AgN2Te (P-1)

AgN2Te was modelled from AuN2Te (P-1) by replacing Au by Ag.

How was it computed?
Structure relaxed by r2SCAN+D3(BJ) in our DFT code. Also run on that structure: the hybrid DSH+SOC (our DFT code). Relaxed separately: rVV10 (our DFT code).

Computing times, on virtual CPUs of a shared AMD EPYC server
Method | k-points | One run
r2SCAN+D3(BJ) (our DFT code) | 6×4×3 | 60 s on 1 CPU
rVV10 (our DFT code) | 6×4×3 | 49 s on 1 CPU
DSH+SOC (our DFT code) | 4×2×2 | 3.9 min on 2 CPUs
One run is the wall time to compute the 8-atom cell from scratch, at fixed geometry with those k-points, plus any analysis of its bands, orbitals and charges, which differs between methods. One run of DSH+SOC (our DFT code) leaves out the run for its permittivity.

The cell's proportions changed by 55% as it relaxed. DSH is the doubly screened hybrid on PBE, with full exact exchange at short range, a share 1/ε∞ at long range, and a range that follows from the valence electrons' density. By the cell's electronic permittivity in r2SCAN, 1/ε∞ is 14.4%.

Where are the atoms?
The crystal is triclinic (P-1). Its primitive cell in POSCAR format:
AgN2Te
1.0
4.0008 -0.2014 0.0718
-0.3486 5.2051 0.3778
0.6434 1.255 10.1545
N Te Ag
4 2 2
Direct
0.7221 0.2954 0.4374
0.2779 0.7046 0.5626
0.9188 0.2178 0.3826
0.0812 0.7822 0.6175
0.4388 0.8187 0.171
0.5612 0.1813 0.829
0 0 0
0.5 0.5 0

What does the calculation predict?
Property | r2SCAN+D3(BJ) | DSH+SOC | rVV10
Band gap (eV) | 0.78 | 1.01 | 0.55
Formation energy (eV/atom) | 0.071 | n/a | 0.074
Volume per atom (Å³) | 26.07 | n/a | 26.04
Bulk modulus (GPa) | n/a | n/a | 8
Harmonic-mean electron mass (m_e) | 0.803 | n/a | 0.808
Harmonic-mean hole mass (m_e) | n/a | n/a | 0.60

In r2SCAN+D3(BJ) the gap is indirect; the valence edge is mainly Te p; the conduction edge is mainly Te p. r2SCAN+D3(BJ) in the program VASP has no result, as its relaxation didn't settle in 14 steps. LDA in the program VASP has no result, as its relaxation didn't settle in 14 steps.

What is known of its stability?
At 0 K, r2SCAN+D3(BJ) finds no imaginary vibration at the zone centre. In r2SCAN+D3(BJ) it is unstable against its elements.